Relaxed structures: HfZrSSe3

One point defect at a time was put into strained HfZrSSe3: S vacancy; Se-on-S antisite; Hf interstitial. The perfect cell has 24 atoms. Its lattice was held, and the atoms relaxed.

HfZrSSe3 (P3m1), under +0.75% of biaxial strain in the (0001) plane, relaxed in PBE+D3(BJ) (VASP):
{"group": "P3m1", "cell": {"a": 3.728, "c": 11.92}, "sites": [["Hf", "1c", "2/3", "1/3", 0.0021], ["S", "1a", 0, 0, 0.3748], ["Se", "1a", 0, 0, 0.8697], ["Se", "1b", "1/3", "2/3", 0.1344], ["Se", "1b", "1/3", "2/3", 0.6279], ["Zr", "1c", "2/3", "1/3", 0.4911]]}

A neutral S vacancy in HfZrSSe3 (P3m1), under +0.75% of biaxial strain in the (0001) plane, 24-atom cell, spin-polarized, relaxed in PBE+D3(BJ) (VASP):
{"group": "P3m1", "cell": {"a": 7.457, "c": 11.92}, "sites": [["Hf", "1c", "2/3", "1/3", 0.0053], ["Hf", "3d", 0.1668, 0.3335, 0.0015], ["S", "3d", 0.002, 0.501, 0.3731], ["Se", "1a", 0, 0, 0.8691], ["Se", "1b", "1/3", "2/3", 0.1335], ["Se", "1b", "1/3", "2/3", 0.6329], ["Se", "3d", 0.3285, 0.1643, 0.6244], ["Se", "3d", 0.3308, 0.1654, 0.1356], ["Se", "3d", 0.5012, 0.0024, 0.8701], ["Zr", "1c", "2/3", "1/3", 0.4919], ["Zr", "3d", 0.1731, 0.3462, 0.4927]]}

A neutral Se-on-S antisite in HfZrSSe3 (P3m1), under +0.75% of biaxial strain in the (0001) plane, 24-atom cell, relaxed in PBE+D3(BJ) (VASP):
{"group": "P3m1", "cell": {"a": 7.457, "c": 11.92}, "sites": [["Hf", "1c", "2/3", "1/3", 0.0004], ["Hf", "3d", 0.1667, 0.3334, 0.0015], ["S", "3d", 0.0002, 0.5001, 0.3766], ["Se", "1a", 0, 0, 0.3618], ["Se", "1a", 0, 0, 0.8695], ["Se", "1b", "1/3", "2/3", 0.1342], ["Se", "1b", "1/3", "2/3", 0.631], ["Se", "3d", 0.0006, 0.5003, 0.8689], ["Se", "3d", 0.333, 0.1665, 0.6293], ["Se", "3d", 0.3345, 0.1672, 0.1333], ["Zr", "1c", "2/3", "1/3", 0.4917], ["Zr", "3d", 0.168, 0.336, 0.4942]]}

A neutral Hf interstitial in HfZrSSe3 (P3m1), under +0.75% of biaxial strain in the (0001) plane, 24-atom cell, relaxed in PBE+D3(BJ) (VASP):
{"group": "P3m1", "cell": {"a": 7.457, "c": 11.92}, "sites": [["Hf", "1a", 0, 0, 0.0069], ["Hf", "1a", 0, 0, 0.5164], ["Hf", "3d", 0.5046, 0.0092, 0.0029], ["S", "1b", "1/3", "2/3", 0.3847], ["S", "3d", 0.3296, 0.1648, 0.3861], ["Se", "1b", "1/3", "2/3", 0.8786], ["Se", "1c", "2/3", "1/3", 0.1414], ["Se", "1c", "2/3", "1/3", 0.637], ["Se", "3d", 0.1681, 0.3362, 0.6446], ["Se", "3d", 0.1729, 0.3457, 0.1405], ["Se", "3d", 0.3317, 0.1659, 0.8723], ["Zr", "1a", 0, 0, 0.2654], ["Zr", "3d", 0.0071, 0.5035, 0.5071]]}
